Relaxed structures: KTaO3

In KTaO3, every K atom was replaced by Li, Na or Cs. Each began in the structure of KTaO3, and the atoms and the lattice relaxed within its symmetry.

KTaO3 (Pm-3m), relaxed in revTPSS (VASP):
{"group": "Pm-3m", "cell": {"a": 4.012}, "sites": [["K", "1a", 0, 0, 0], ["O", "3c", 0, 0.5, 0.5], ["Ta", "1b", 0.5, 0.5, 0.5]]}

LiTaO3 (Pm-3m), unstable to distortion according to a learned potential, relaxed in SCAN+rVV10 (VASP):
{"group": "Pm-3m", "cell": {"a": 3.919}, "sites": [["Li", "1a", 0, 0, 0], ["O", "3c", 0, 0.5, 0.5], ["Ta", "1b", 0.5, 0.5, 0.5]]}

LiTaO3 (Pm-3m), unstable to distortion according to a learned potential, relaxed in revTPSS (VASP):
{"group": "Pm-3m", "cell": {"a": 3.952}, "sites": [["Li", "1a", 0, 0, 0], ["O", "3c", 0, 0.5, 0.5], ["Ta", "1b", 0.5, 0.5, 0.5]]}

NaTaO3 (Pm-3m), unstable to distortion according to a learned potential, relaxed in revTPSS (VASP):
{"group": "Pm-3m", "cell": {"a": 3.969}, "sites": [["Na", "1a", 0, 0, 0], ["O", "3c", 0, 0.5, 0.5], ["Ta", "1b", 0.5, 0.5, 0.5]]}

CsTaO3 (Pm-3m), unstable to distortion according to a learned potential, relaxed in LDA (VASP):
{"group": "Pm-3m", "cell": {"a": 4.071}, "sites": [["Cs", "1a", 0, 0, 0], ["O", "3c", 0, 0.5, 0.5], ["Ta", "1b", 0.5, 0.5, 0.5]]}

CsTaO3 (Pm-3m), unstable to distortion according to a learned potential, relaxed in SCAN+rVV10 (VASP):
{"group": "Pm-3m", "cell": {"a": 4.099}, "sites": [["Cs", "1a", 0, 0, 0], ["O", "3c", 0, 0.5, 0.5], ["Ta", "1b", 0.5, 0.5, 0.5]]}

CsTaO3 (Pm-3m), unstable to distortion according to a learned potential, relaxed in revTPSS (VASP):
{"group": "Pm-3m", "cell": {"a": 4.121}, "sites": [["Cs", "1a", 0, 0, 0], ["O", "3c", 0, 0.5, 0.5], ["Ta", "1b", 0.5, 0.5, 0.5]]}
